Crystal record: TaNiSi2 (Pmm2)

This crystal was built from HfTiSi2 (Pmm2; itself made from TiSi by substitution) by replacing Ti by Ni, then replacing Hf by Ta.

Structure relaxed by PBEsol in the program VASP. Relaxed separately: the machine-learned potential PET-OMat-S.

Computing times, on virtual CPUs of a shared server
Method | k-points | One run
PBEsol (VASP) | 9×3×7 | 2.2 min on 6 CPUs
SCAN (VASP) | 9×3×7 | 6 min on 8 CPUs
PET-OMat-S | n/a | under 1 s on 1 CPU
One run is the wall time to compute the 16-atom cell from scratch, at fixed geometry with those k-points, plus any analysis of its bands, orbitals and charges, which differs between methods.

A machine-learned potential finds that this structure, once disturbed, distorts and gains at least 10 meV per atom. The density of states is a broadened average over interpolated bands, and can be 20% or more from the value at the Fermi level itself. The properties listed below are for a state with no moment on Ni.

Method | Formation energy (eV/atom) | Volume per atom (Å³) | Bulk modulus (GPa) | Density of states within 0.4 eV of E_F (states/eV per atom)
PBEsol | −0.361 | 13.64 | n/a | 0.42
PET-OMat-S | −0.280 | 14.12 | 164 | n/a

It has no band gap in PBEsol, and the states at the Fermi level are mainly Ta d and Ni d.

At 0 K, PET-OMat-S finds it unstable, with imaginary vibration in a supercell of 64 atoms (down to 65i cm⁻¹).

The crystal is orthorhombic (Pmm2). Its primitive cell in fractional coordinates:
a, b, c = 3.496, 13.324, 4.686 Å; α, β, γ = 90°, 90°, 90°
Si 0 0.3802 0.5931
Si 0 0.1454 0.4731
Si 0.5 0.1431 0.9345
Si 0.5 0.4099 0.1941
Si 0 0.8546 0.4731
Si 0 0.6198 0.5931
Si 0.5 0.5901 0.1941
Si 0.5 0.8569 0.9345
Ni 0.5 0.2611 0.559
Ni 0.5 0.7389 0.559
Ni 0.5 0.5 0.6109
Ni 0 0.5 0.9665
Ta 0 0.2787 0.0627
Ta 0.5 0 0.5477
Ta 0 0 0.0541
Ta 0 0.7213 0.0627